Relaxed structures: Cd3HgS3Se

One point defect at a time was put into Cd3HgS3Se: Cd vacancy (site 1 of 3); Hg vacancy; Se interstitial. The perfect cell has 32 atoms. Its lattice was held, and the atoms relaxed.

Cd3HgS3Se (P3m1), relaxed in r2SCAN (VASP):
{"group": "P3m1", "cell": {"a": 4.22, "c": 13.738}, "sites": [["Cd", "1a", 0, 0, 0.7525], ["Cd", "1c", "2/3", "1/3", 0.5088], ["Cd", "1c", "2/3", "1/3", 0.9961], ["Hg", "1a", 0, 0, 0.2432], ["S", "1a", 0, 0, 0.9385], ["S", "1c", "2/3", "1/3", 0.1823], ["S", "1c", "2/3", "1/3", 0.6945], ["Se", "1a", 0, 0, 0.4381]]}

A neutral Cd vacancy (site 1 of 3) in Cd3HgS3Se (P3m1), 32-atom cell, spin-polarized, relaxed in r2SCAN (VASP):
{"group": "P3m1", "cell": {"a": 8.441, "c": 13.738}, "sites": [["Cd", "1a", 0, 0, 0.5115], ["Cd", "1c", "2/3", "1/3", 0.755], ["Cd", "3d", 0.003, 0.5015, 0.9964], ["Cd", "3d", 0.1667, 0.3333, 0.7578], ["Cd", "3d", 0.5006, 0.0011, 0.5095], ["Hg", "1c", "2/3", "1/3", 0.2358], ["Hg", "3d", 0.1572, 0.3144, 0.2391], ["S", "1a", 0, 0, 0.1662], ["S", "1a", 0, 0, 0.6958], ["S", "1c", "2/3", "1/3", 0.9412], ["S", "3d", 0.0002, 0.5001, 0.6945], ["S", "3d", 0.0032, 0.5016, 0.185], ["S", "3d", 0.1684, 0.3369, 0.941], ["Se", "1c", "2/3", "1/3", 0.4353], ["Se", "3d", 0.1663, 0.3325, 0.4364]]}

A neutral Cd vacancy (site 1 of 3) in Cd3HgS3Se (P3m1), 32-atom cell, spin-polarized, relaxed in PBEsol (Quantum ESPRESSO) (doubtful):
{"group": "P3m1", "cell": {"a": 8.366, "c": 13.625}, "sites": [["Cd", "1a", 0, 0, 0.7566], ["Cd", "1b", "1/3", "2/3", 0.5119], ["Cd", "3d", 0.0006, 0.5003, 0.7606], ["Cd", "3d", 0.3319, 0.166, 0.5107], ["Cd", "3d", 0.3421, 0.1711, 0.993], ["Hg", "1a", 0, 0, 0.2339], ["Hg", "3d", 0.0176, 0.5088, 0.2379], ["S", "1a", 0, 0, 0.9427], ["S", "1b", "1/3", "2/3", 0.1654], ["S", "1b", "1/3", "2/3", 0.6957], ["S", "3d", 0.0067, 0.5034, 0.9432], ["S", "3d", 0.334, 0.167, 0.6955], ["S", "3d", 0.3367, 0.1683, 0.1833], ["Se", "1a", 0, 0, 0.4341], ["Se", "3d", 0.0004, 0.5002, 0.4357]]}

A neutral Hg vacancy in Cd3HgS3Se (P3m1), 32-atom cell, relaxed in r2SCAN (VASP):
{"group": "P3m1", "cell": {"a": 8.441, "c": 13.738}, "sites": [["Cd", "1a", 0, 0, 0.7545], ["Cd", "1b", "1/3", "2/3", 0.0009], ["Cd", "1b", "1/3", "2/3", 0.5061], ["Cd", "3d", 0.0001, 0.5001, 0.7539], ["Cd", "3d", 0.3188, 0.1594, 0.5075], ["Cd", "3d", 0.3323, 0.1661, 0.0028], ["Hg", "3d", 0.5084, 0.0168, 0.2342], ["S", "1a", 0, 0, 0.9398], ["S", "1b", "1/3", "2/3", 0.1881], ["S", "1b", "1/3", "2/3", 0.6932], ["S", "3d", 0.3207, 0.1603, 0.1879], ["S", "3d", 0.333, 0.1665, 0.6938], ["S", "3d", 0.5002, 0.0004, 0.9406], ["Se", "1a", 0, 0, 0.4203], ["Se", "3d", 0.5014, 0.0029, 0.4361]]}

A neutral Hg vacancy in Cd3HgS3Se (P3m1), 32-atom cell, relaxed in PBEsol (Quantum ESPRESSO):
{"group": "P3m1", "cell": {"a": 8.366, "c": 13.625}, "sites": [["Cd", "1a", 0, 0, 0.755], ["Cd", "1b", "1/3", "2/3", 0.0009], ["Cd", "1b", "1/3", "2/3", 0.5059], ["Cd", "3d", 0.0003, 0.5001, 0.7539], ["Cd", "3d", 0.3178, 0.1589, 0.5079], ["Cd", "3d", 0.3325, 0.1663, 0.0035], ["Hg", "3d", 0.5081, 0.0163, 0.2339], ["S", "1a", 0, 0, 0.9402], ["S", "1b", "1/3", "2/3", 0.1882], ["S", "1b", "1/3", "2/3", 0.6927], ["S", "3d", 0.3193, 0.1596, 0.1885], ["S", "3d", 0.3327, 0.1664, 0.6938], ["S", "3d", 0.5003, 0.0006, 0.9405], ["Se", "1a", 0, 0, 0.4184], ["Se", "3d", 0.5017, 0.0033, 0.4354]]}

A neutral Se interstitial in Cd3HgS3Se (P3m1), 32-atom cell, relaxed in r2SCAN (VASP):
33
Lattice="8.4407 0 0 -4.2203 7.3098 0 0 0 13.738" pbc="T T T"
Cd 6.281 1.058 0.028
Cd 4.286 4.756 0.028
S 1.047 5.297 1.909
Se -1.121 5.602 2.319
S 1.775 1.595 2.503
S 6.15 1.051 2.599
S 4.208 4.768 2.558
Hg 4.247 7.172 3.138
Hg 6.499 3.355 3.21
Hg 3.752 0.597 3.697
Hg 1.971 3.978 3.771
Se 4.193 7.292 5.911
Se -2.081 3.644 5.971
Se 4.294 0.025 6.168
Se 2.128 3.622 6.266
Cd 2.046 1.067 7.018
Cd 4.328 4.928 6.988
Cd 6.45 1.282 7.056
Cd -0.069 4.851 7.067
S 2.081 1.126 9.537
S 4.313 4.852 9.525
S 6.381 1.158 9.578
S 0.03 4.822 9.605
Cd 2.209 3.586 10.191
Cd 0.008 7.304 10.301
Cd 6.352 3.578 10.396
Cd 4.229 7.24 10.456
S 2.341 3.447 12.712
S -0.005 7.198 12.831
S 6.4 3.502 12.937
S 4.224 7.205 12.991
Cd 0.192 4.653 13.272
Cd 2.149 1.095 13.736

A neutral Se interstitial in Cd3HgS3Se (P3m1), 32-atom cell, relaxed in PBEsol (Quantum ESPRESSO):
33
Lattice="8.3662 0 0 -4.1831 7.2454 0 0 0 13.6254" pbc="T T T"
Cd 6.221 1.05 0.019
Cd 4.256 4.726 0.024
S 1.052 5.284 1.871
Se -1.151 5.522 2.264
S 1.786 1.566 2.477
S 4.199 4.8 2.532
S 6.029 1.022 2.567
Hg 4.125 7.203 3.115
Hg 6.384 3.306 3.22
Hg 3.654 0.464 3.724
Hg 1.995 3.905 3.669
Se -2.059 3.633 5.922
Se 4.159 7.239 5.855
Se 4.271 0.037 6.164
Se 2.123 3.596 6.17
Cd 4.281 4.895 6.939
Cd 2.026 1.082 6.967
Cd 6.42 1.298 7.015
Cd -0.04 4.805 7.008
S 2.064 1.12 9.464
S 6.323 1.154 9.509
S 0.04 4.772 9.525
S 4.28 4.815 9.451
Cd 2.2 3.555 10.116
Cd 0.007 7.232 10.211
Cd 6.303 3.553 10.319
Cd 4.192 7.183 10.371
S 2.349 3.396 12.614
S 0.004 7.109 12.719
S 6.35 3.474 12.839
S 4.187 7.15 12.884
Cd 0.215 4.583 13.168
Cd 2.147 1.058 13.623
